Relaxed structures: BiVS4

In BiVS4, the spins of the V atoms were started parallel, alternating in sign from one plane of V to the next, or absent. Indices refer to the conventional cell of the ordered crystal (P-6m2). The atoms, the lattice and the sizes of the moments relaxed in each state.

BiVS4 (P-6m2), spins ferromagnetic, relaxed in PBE+D3(BJ) (VASP):
{"group": "P-6m2", "cell": {"a": 3.414, "c": 11.883}, "sites": [["Bi", "1e", "2/3", "1/3", 0], ["S", "2g", 0, 0, 0.157], ["S", "2i", "2/3", "1/3", 0.3817], ["V", "1b", 0, 0, 0.5]]}

BiVS4 (P-6m2), spins alternating (0001) planes, relaxed in PBE+D3(BJ) (VASP):
{"group": "P-6m2", "cell": {"a": 3.409, "c": 11.981}, "sites": [["Bi", "1a", 0, 0, 0], ["S", "2g", 0, 0, 0.3822], ["S", "2h", "1/3", "2/3", 0.1562], ["V", "1d", "1/3", "2/3", 0.5]]}

BiVS4 (started in P-6m2), spins alternating (10-10) planes, relaxed in PBE+D3(BJ) (VASP):
{"group": "Amm2", "cell": {"a": 11.08, "b": 3.466, "c": 6.006}, "sites": [["Bi", "2a", 0, 0, 0.1171], ["S", "4c", 0.1678, 0, 0.4484], ["S", "4c", 0.38, 0, 0.8849], ["V", "2b", 0.5, 0, 0.2163]]}

BiVS4 (P-6m2), no spin, relaxed in PBE+D3(BJ) (VASP):
{"group": "P-6m2", "cell": {"a": 3.459, "c": 11.266}, "sites": [["Bi", "1e", "2/3", "1/3", 0], ["S", "2g", 0, 0, 0.1626], ["S", "2i", "2/3", "1/3", 0.3804], ["V", "1b", 0, 0, 0.5]]}
